Computed properties of Y2Ga2AlN5 (R-3m)

This crystal was built from Y2Sc2AlN5 (R-3m; itself made from ScN by substitution) by replacing Sc by Ga.

How was it computed?
PBEsol: plane-wave DFT (VASP), gave the structure
MACE-MPA-0+D3(BJ): machine-learned potential, relaxed for itself

Computing times, on virtual CPUs of a shared server
Method | k-points | One run
PBEsol (VASP) | 8×8×8 | 3.8 min on 1 CPU
MACE-MPA-0+D3(BJ) | n/a | under 1 s on 1 CPU
One run is the wall time to compute the 10-atom cell from scratch, at fixed geometry with those k-points, plus any analysis of its bands, orbitals and charges, which differs between methods.

A machine-learned potential finds that this structure, once disturbed, distorts and gains at least 176 meV per atom.

Where are the atoms?
data_Y2Ga2AlN5
_symmetry_space_group_name_H-M 'R-3m'
_symmetry_Int_Tables_number 166
_cell_length_a 3.187
_cell_length_b 3.187
_cell_length_c 37.982
_cell_angle_alpha 90
_cell_angle_beta 90
_cell_angle_gamma 120
loop_
_atom_site_label
_atom_site_fract_x
_atom_site_fract_y
_atom_site_fract_z
N1 0 0 0.1046
N2 0 0 0.304
N3 0 0 0.5
Al1 0 0 0
Ga1 0 0 0.1983
Y1 0 0 0.4006

Y has 6 N at 2.32 to 2.34 Å; Al has 6 N at 2.15 Å; Ga has 6 N at 2.17 to 2.20 Å.

What is known of its stability?
At 0 K, MACE-MPA-0+D3(BJ) finds it unstable, with imaginary vibration at the zone centre (down to 109i cm⁻¹).

What does the calculation predict?
Band gap (eV): PBEsol gives 0.90
Formation energy (eV/atom): PBEsol gives −0.949, MACE-MPA-0+D3(BJ) gives −0.957
Volume per atom (Å³): PBEsol gives 11.14, MACE-MPA-0+D3(BJ) gives 11.08
Bulk modulus (GPa): MACE-MPA-0+D3(BJ) gives 197
Harmonic-mean electron mass (m_e): PBEsol gives 0.332
Harmonic-mean hole mass (m_e): PBEsol gives 0.46

In PBEsol the gap is indirect; the valence edge is mainly N p; the conduction edge is mainly Y d.